Relaxed structures: HfGeSi2O8

In HfGeSi2O8, one O atom in 16 (next to 1 Ge, 1 Hf and 1 Si) was replaced by N or S. All runs used one cell of 24 atoms, in which the atoms and the lattice relaxed.

HfGeSi2O8 (Cmm2), relaxed in HSE06:
{"group": "Cmm2", "cell": {"a": 6.111, "b": 6.323, "c": 5.771}, "sites": [["Ge", "2b", 0, 0.5, 0.2628], ["Hf", "2a", 0, 0, 0.9962], ["O", "4d", 0.195, 0, 0.2813], ["O", "4d", 0.2046, 0, 0.7208], ["O", "4e", 0, 0.302, 0.5109], ["O", "4e", 0, 0.3236, 0.9866], ["Si", "2a", 0, 0, 0.5047], ["Si", "2b", 0, 0.5, 0.7373]]}

HfGeSi2O8 (Cmm2), relaxed in r2SCAN+D3(BJ):
{"group": "Cmm2", "cell": {"a": 6.097, "b": 6.308, "c": 5.775}, "sites": [["Ge", "2b", 0, 0.5, 0.2623], ["Hf", "2a", 0, 0, 0.9964], ["O", "4d", 0.1953, 0, 0.2811], ["O", "4d", 0.2051, 0, 0.7212], ["O", "4e", 0, 0.301, 0.5109], ["O", "4e", 0, 0.3231, 0.9863], ["Si", "2a", 0, 0, 0.5049], ["Si", "2b", 0, 0.5, 0.7375]]}

N substituting for O (next to 1 Ge, 1 Hf and 1 Si) in HfGeSi2O8 (Cmm2), 1 in 16, spin-polarized, relaxed in HSE06:
24
Lattice="6.1081 0 0.0015 0 -6.3072 0 -3.0555 3.1536 -5.8172" pbc="T T T"
Hf -3.001 -3.154 -5.803
O -0.009 -2.034 -5.754
Hf -0.265 0 -5.77
O -0.009 2.034 -5.754
O -2.925 -1.112 -5.712
O -2.925 1.112 -5.712
Si 0.016 -3.154 -4.295
O 1.226 0 -4.265
Si 3.009 0 -4.283
O -1.79 -3.154 -4.19
O 1.813 -3.154 -4.234
O -1.271 0 -4.077
O 0.014 -4.411 -2.991
Si 3.047 -3.154 -2.958
O 0.014 -1.896 -2.991
O 3.035 -1.256 -2.962
O 3.035 1.256 -2.962
Si 0.028 0 -2.94
O 1.828 -3.154 -1.699
O 1.205 0 -1.66
N 4.237 -3.154 -1.562
O 4.931 0 -1.604
Ge -0.018 -3.154 -1.542
Ge 3.078 0 -1.523

N substituting for O (next to 1 Ge, 1 Hf and 1 Si) in HfGeSi2O8 (Cmm2), 1 in 16, spin-polarized, relaxed in PBEsol:
24
Lattice="6.1006 0 0.0044 0 -6.3202 0 -3.0545 3.1601 -5.8475" pbc="T T T"
Hf -2.909 -3.16 -5.833
O -0.042 -2.034 -5.776
Hf -0.32 0 -5.815
O -0.042 2.034 -5.776
O -2.903 -1.117 -5.734
O -2.903 1.117 -5.734
Si 0.037 -3.16 -4.318
O 1.824 -3.16 -4.289
O 1.212 0 -4.309
Si 2.994 0 -4.307
O -1.779 -3.16 -4.183
O -1.278 0 -4.085
O 0.017 -4.426 -3.012
Si 3.045 -3.16 -2.963
O 0.017 -1.894 -3.012
O 3.021 -1.263 -2.978
Si 0.028 0 -2.962
O 3.021 1.263 -2.978
O 1.802 -3.16 -1.722
O 1.214 0 -1.689
O 4.947 0 -1.579
Ge -0.062 -3.16 -1.546
N 4.197 -3.16 -1.543
Ge 3.1 0 -1.523

N substituting for O (next to 1 Ge, 1 Hf and 1 Si) in HfGeSi2O8 (Cmm2), 1 in 16, spin-polarized, relaxed in r2SCAN:
24
Lattice="6.105 0 0.0027 0 -6.3112 0 -3.0551 3.1556 -5.8322" pbc="T T T"
Hf -2.982 -3.156 -5.818
O -0.016 -2.032 -5.767
Hf -0.285 0 -5.791
O -0.016 2.032 -5.767
O -2.916 -1.115 -5.724
O -2.916 1.115 -5.724
Si 0.02 -3.156 -4.306
O 1.813 -3.156 -4.252
O 1.224 0 -4.283
Si 3.004 0 -4.294
O -1.786 -3.156 -4.196
O -1.272 0 -4.084
O 0.014 -4.418 -2.999
Si 3.048 -3.156 -2.962
O 0.014 -1.894 -2.999
O 3.031 -1.26 -2.969
Si 0.028 0 -2.95
O 3.031 1.26 -2.969
O 1.819 -3.156 -1.708
O 1.207 0 -1.668
N 4.227 -3.156 -1.557
O 4.931 0 -1.599
Ge -0.029 -3.156 -1.544
Ge 3.081 0 -1.523

N substituting for O (next to 1 Ge, 1 Hf and 1 Si) in HfGeSi2O8 (Cmm2), 1 in 16, spin-polarized, relaxed in r2SCAN+D3(BJ):
24
Lattice="6.0864 0 0.0036 0 -6.2921 0 -3.0466 3.146 -5.8246" pbc="T T T"
Hf -2.972 -3.146 -5.811
O -0.015 -2.026 -5.759
Hf -0.296 0 -5.783
O -0.015 2.026 -5.759
O -2.902 -1.111 -5.717
O -2.902 1.111 -5.717
Si 0.02 -3.146 -4.301
O 1.22 0 -4.279
Si 2.994 0 -4.287
O -1.779 -3.146 -4.189
O 1.807 -3.146 -4.247
O -1.273 0 -4.075
O 0.013 -4.407 -2.995
Si 3.038 -3.146 -2.958
O 0.013 -1.885 -2.995
O 3.021 -1.259 -2.964
O 3.021 1.259 -2.964
Si 0.029 0 -2.947
O 1.81 -3.146 -1.709
O 1.206 0 -1.666
N 4.211 -3.146 -1.551
O 4.916 0 -1.596
Ge -0.032 -3.146 -1.543
Ge 3.073 0 -1.52

S substituting for O (next to 1 Ge, 1 Hf and 1 Si) in HfGeSi2O8 (Cmm2), 1 in 16, relaxed in HSE06:
24
Lattice="6.0777 -0.144 -0.1451 0.1434 -6.7669 -0.1666 -2.9725 3.2961 -5.9763" pbc="T T T"
O 0.1 -2.169 -6.02
Hf -0.476 -0.05 -5.964
Hf -2.825 3.023 -5.974
O -0.372 2.261 -5.9
O -2.567 0.93 -5.488
O 1.976 -3.563 -4.703
Si 0.132 -3.42 -4.649
O 1.309 -0.004 -4.586
O -1.741 -3.276 -4.395
Si 3.102 0.04 -4.211
O -1.057 -0.176 -4.006
O 0.122 -4.694 -3.506
Si 3.056 -3.062 -3.452
O 0.296 -2.207 -3.479
O 2.946 -1.434 -3.51
Si 0.395 -0.613 -3.338
O 3.033 1.065 -2.916
O 1.939 -3.322 -2.008
Ge 0.229 -4.025 -1.929
O 1.105 -0.305 -1.881
S 4.44 -3.131 -1.67
O 4.696 -0.223 -1.345
Ge 3.024 0.206 -1.334
O 0.647 -4.892 -0.468

S substituting for O (next to 1 Ge, 1 Hf and 1 Si) in HfGeSi2O8 (Cmm2), 1 in 16, relaxed in PBEsol:
24
Lattice="6.081 -0.1332 -0.1384 0.1338 -6.6758 -0.1544 -2.9762 3.2587 -5.9983" pbc="T T T"
O 0.106 -2.129 -6.025
Hf -0.492 -0.057 -5.988
Hf -2.819 2.998 -5.995
O -0.363 2.209 -5.924
O -2.588 0.933 -5.536
O 1.969 -3.518 -4.717
Si 0.128 -3.384 -4.651
O 1.295 0.007 -4.611
O -1.739 -3.241 -4.398
Si 3.098 0.05 -4.236
O -1.098 -0.17 -4.037
O 0.125 -4.68 -3.493
O 0.284 -2.175 -3.454
O 2.928 -1.403 -3.46
Si 3.053 -3.057 -3.429
Si 0.371 -0.559 -3.337
O 3.032 1.125 -2.952
O 1.937 -3.296 -1.998
Ge 0.203 -3.972 -1.911
O 1.115 -0.27 -1.874
S 4.43 -3.049 -1.641
O 4.732 -0.172 -1.383
Ge 3.025 0.206 -1.369
O 0.651 -4.805 -0.409

S substituting for O (next to 1 Ge, 1 Hf and 1 Si) in HfGeSi2O8 (Cmm2), 1 in 16, relaxed in r2SCAN:
24
Lattice="6.0829 -0.1454 -0.1422 0.1454 -6.7491 -0.1621 -2.9788 3.2925 -5.9854" pbc="T T T"
O 0.101 -2.154 -6.025
Hf -0.478 -0.044 -5.974
Hf -2.834 3.015 -5.984
O -0.368 2.251 -5.907
O -2.571 0.935 -5.5
O 1.975 -3.56 -4.707
Si 0.131 -3.414 -4.648
O 1.309 0.003 -4.59
O -1.742 -3.268 -4.398
Si 3.105 0.041 -4.218
O -1.066 -0.174 -4.015
O 0.121 -4.694 -3.499
O 0.298 -2.198 -3.482
O 2.945 -1.43 -3.504
Si 3.059 -3.061 -3.448
Si 0.39 -0.602 -3.342
O 3.036 1.08 -2.927
O 1.938 -3.322 -2.007
Ge 0.222 -4.025 -1.918
O 1.104 -0.3 -1.884
S 4.45 -3.112 -1.659
O 4.706 -0.205 -1.353
Ge 3.022 0.211 -1.342
O 0.646 -4.879 -0.445

S substituting for O (next to 1 Ge, 1 Hf and 1 Si) in HfGeSi2O8 (Cmm2), 1 in 16, relaxed in r2SCAN+D3(BJ):
24
Lattice="6.062 -0.1426 -0.1402 0.1431 -6.7003 -0.1542 -2.9694 3.2746 -5.9777" pbc="T T T"
O 0.103 -2.134 -6.011
Hf -0.478 -0.036 -5.963
Hf -2.826 3 -5.977
O -0.362 2.23 -5.901
O -2.568 0.933 -5.501
O 1.965 -3.534 -4.695
Si 0.129 -3.39 -4.634
O 1.302 0.011 -4.584
O -1.732 -3.247 -4.384
Si 3.098 0.046 -4.212
O -1.076 -0.167 -4.009
O 0.123 -4.672 -3.483
O 0.293 -2.177 -3.465
O 2.93 -1.416 -3.481
Si 3.048 -3.05 -3.429
Si 0.382 -0.581 -3.332
O 3.025 1.098 -2.93
O 1.928 -3.301 -1.997
Ge 0.216 -3.999 -1.904
O 1.11 -0.284 -1.877
S 4.434 -3.079 -1.647
O 4.695 -0.19 -1.368
Ge 3.01 0.212 -1.35
O 0.639 -4.84 -0.423
